Triclinic SrAg2SnS3Se from first principles

The starting structure is a calculated one from the Open Quantum Materials Database.

HSE06: hybrid DFT (VASP), gave the structure
r2SCAN: meta-GGA DFT (VASP), relaxed for itself
PET-OMat-S: machine-learned potential, relaxed for itself
revM06: hybrid DFT (VASP), at the HSE06 geometry

Computing times, on virtual CPUs of a shared Intel Xeon server
Method | k-points | One run
HSE06 (VASP) | 3×3×3 | 7.9 min on 8 CPUs
r2SCAN (VASP) | 5×5×5 | 5.3 min on 2 CPUs
revM06 (VASP) | 3×3×3 | 2.1 min on 16 CPUs
PET-OMat-S | n/a | under 1 s on 1 CPU
One run is the wall time to compute the 8-atom cell from scratch, at fixed geometry with those k-points, plus any analysis of its bands, orbitals and charges, which differs between methods. Semilocal runs correct the energies, forces and stresses of HSE06 (VASP) for a coarse k-mesh, and a single run's time leaves them out.

The revM06 k-mesh misses a band edge, which was reached by a step of 0.28 eV along the r2SCAN bands. The formation energy's elemental references include the S8 molecule. revM06 is a global hybrid meta-GGA of the Minnesota family, with many parameters that were fitted to molecules. revM06 typically makes a semiconductor's gap 1.3 eV too wide. The HSE06 k-mesh is coarse, which can put its gap about 0.05 eV off.

The crystal is triclinic (P1). Its primitive cell in POSCAR format:
SrAg2SnS3Se
1.0
-1.4842 0.0282 6.1996
6.4152 -0.092 -0.0739
-2.6351 5.1102 -2.9191
S Se Sr Ag Sn
3 1 1 2 1
Direct
0.1693 0.2996 0.48
0.4367 0.9437 0.1145
0.7985 0.7028 0.5147
0.8205 0.3478 0.8994
0.3043 0.8177 0.4994
0.0064 0.0046 0.0005
0.5912 0.6219 0.9932
0.8041 0.3223 0.4926

Sr has 6 S at 3.16 to 3.44 and 2 Se at 3.24 to 3.35 Å; Sn has 3 S at 2.39 to 2.40 and 1 Se at 2.52 Å.

Property | Method and value
Band gap (eV) | HSE06 gives 1.11, r2SCAN gives 0.51, revM06 gives 2.60
Formation energy (eV/atom) | HSE06 gives −0.814, r2SCAN gives −0.861, PET-OMat-S gives −0.721
Volume per atom (Å³) | HSE06 gives 25.16, r2SCAN gives 24.84, PET-OMat-S gives 25.64
Bulk modulus (GPa) | PET-OMat-S gives 29
Harmonic-mean electron mass (m_e) | r2SCAN gives 0.289
Harmonic-mean hole mass (m_e) | r2SCAN gives 0.41

At 0 K, PET-OMat-S finds a vibration that is very soft or unstable.